Relaxed structures: TaNbC2

One point defect at a time was put into TaNbC2: C vacancy; Nb vacancy; Nb-on-Ta antisite. The perfect cell has 28 atoms. Its lattice was held, and the atoms relaxed.

A neutral C vacancy in TaNbC2 (R-3m), 28-atom cell, relaxed in LDA (VASP):
{"group": "R3", "cell": {"a": 8.28, "c": 15.35}, "sites": [["C", "3a", 0, 0, 0.749], ["C", "9b", 0.0474, 0.8095, 0.4152], ["C", "9b", 0.0503, 0.8102, 0.9176], ["C", "9b", 0.1427, 0.4286, 0.7496], ["C", "9b", 0.143, 0.4266, 0.2509], ["Nb", "3a", 0, 0, 0.5001], ["Nb", "9b", 0.0477, 0.7995, 0.1629], ["Nb", "9b", 0.1418, 0.4291, 0.5017], ["Ta", "3a", 0, 0, 0.0003], ["Ta", "9b", 0.046, 0.8085, 0.6648], ["Ta", "9b", 0.1332, 0.4197, 0.0037]]}

A neutral Nb vacancy in TaNbC2 (R-3m), 28-atom cell, relaxed in LDA (VASP):
{"group": "R-3", "cell": {"a": 8.28, "c": 15.35}, "sites": [["C", "6c", 0, 0, 0.2492], ["C", "18f", 0.0477, 0.8097, 0.4179], ["C", "18f", 0.05, 0.8064, 0.9154], ["Nb", "18f", 0.0516, 0.8072, 0.6679], ["Ta", "3b", 0, 0, 0.5], ["Ta", "18f", 0.0518, 0.8188, 0.162]]}

A neutral Nb-on-Ta antisite in TaNbC2 (R-3m), 28-atom cell, relaxed in LDA (VASP):
{"group": "R-3", "cell": {"a": 8.28, "c": 15.35}, "sites": [["C", "6c", 0, 0, 0.2514], ["C", "18f", 0.0476, 0.8079, 0.9172], ["C", "18f", 0.0477, 0.81, 0.4157], ["Nb", "3a", 0, 0, 0], ["Nb", "3b", 0, 0, 0.5], ["Nb", "18f", 0.0478, 0.8111, 0.166], ["Ta", "18f", 0.0483, 0.8088, 0.6671]]}
